Relaxed structures: Nb3MoRu2

In Nb3MoRu2, every Nb atom was replaced by Ti or W. Each began in the structure of Nb3MoRu2, and the atoms and the lattice relaxed within its symmetry.

Ti3MoRu2 (Cmmm), relaxed in PBEsol:
{"group": "Cmmm", "cell": {"a": 4.348, "b": 13.104, "c": 3.051}, "sites": [["Mo", "2c", 0, 0.5, 0.5], ["Ru", "4j", 0, 0.1679, 0.5], ["Ti", "2a", 0, 0, 0], ["Ti", "4i", 0, 0.3312, 0]]}

W3MoRu2 (Cmmm), unstable to distortion according to a learned potential, relaxed in PBEsol:
{"group": "Cmmm", "cell": {"a": 4.393, "b": 13.405, "c": 3.049}, "sites": [["Mo", "2c", 0, 0.5, 0.5], ["Ru", "4j", 0, 0.1794, 0.5], ["W", "2a", 0, 0, 0], ["W", "4i", 0, 0.3437, 0]]}

W3MoRu2 (Cmmm), held on the lattice of Nb3MoRu2, relaxed in r2SCAN:
{"group": "Cmmm", "cell": {"a": 4.48, "b": 13.479, "c": 3.187}, "sites": [["Mo", "2c", 0, 0.5, 0.5], ["Ru", "4j", 0, 0.1793, 0.5], ["W", "2a", 0, 0, 0], ["W", "4i", 0, 0.3427, 0]]}

W3MoRu2 (Cmmm), held on the lattice of Nb3MoRu2, relaxed in PBEsol:
{"group": "Cmmm", "cell": {"a": 4.445, "b": 13.376, "c": 3.171}, "sites": [["Mo", "2c", 0, 0.5, 0.5], ["Ru", "4j", 0, 0.1792, 0.5], ["W", "2a", 0, 0, 0], ["W", "4i", 0, 0.3429, 0]]}
